VCo2Si3 (R3m)

The starting structure is that of CoSi2 (Fm-3m), with 1/4 of the Si replaced by V in one ordered arrangement.

VASP relaxed the cell in r2SCAN, with PBE PAW potentials (Si, V_sv, Co), a 500 eV cutoff, Gaussian smearing of 0.1 eV. That geometry also served for vdW-DF2 (VASP). A copy was also relaxed with PBEsol (VASP) and the machine-learned potential SevenNet-0.

Computing times, on virtual CPUs of a shared Intel Xeon server
Method | k-points | One run
r2SCAN (VASP) | 11×11×11 | not given
r2SCAN (GPAW) | 11×11×11 | 10 min on 8 CPUs
PBEsol (VASP) | 11×11×11 | not given
vdW-DF2 (VASP) | 11×11×11 | not given
SevenNet-0 | n/a | under 1 s on 1 CPU
One run is the wall time to compute the 6-atom cell from scratch, at fixed geometry with those k-points, plus any analysis of its bands, orbitals and charges, which differs between methods.

The properties listed below are for a state with no moment on Co. vdW-DF2 is the second nonlocal van der Waals functional, made for molecules. The density of states is a broadened average over interpolated bands, and can be 20% or more from the value at the Fermi level itself.

Method | Formation energy (eV/atom) | Volume per atom (Å³) | Density of states at E_F (states/eV per atom)
r2SCAN | −0.430 | 12.85 | 0.41
PBEsol | −0.551 | 12.78 | 0.46
SevenNet-0 | −0.454 | 13.29 | n/a
vdW-DF2 | n/a | n/a | 0.48

It has no band gap in r2SCAN, and the states at the Fermi level are mainly V d and Co d.

At 0 K, SevenNet-0 finds almost no stiffness against one strain.

The crystal is trigonal (R3m). Its primitive cell in fractional coordinates:
a, b, c = 3.743, 3.743, 6.713 Å; α, β, γ = 106.19°, 106.19°, 60°
Si 0.1242 0.1242 0.3725
Si 0.6229 0.6229 0.8688
Si 0.8787 0.8787 0.6361
V 0.374 0.374 0.1221
Co 0.0003 0.0003 0.0008
Co 0.4999 0.4999 0.4997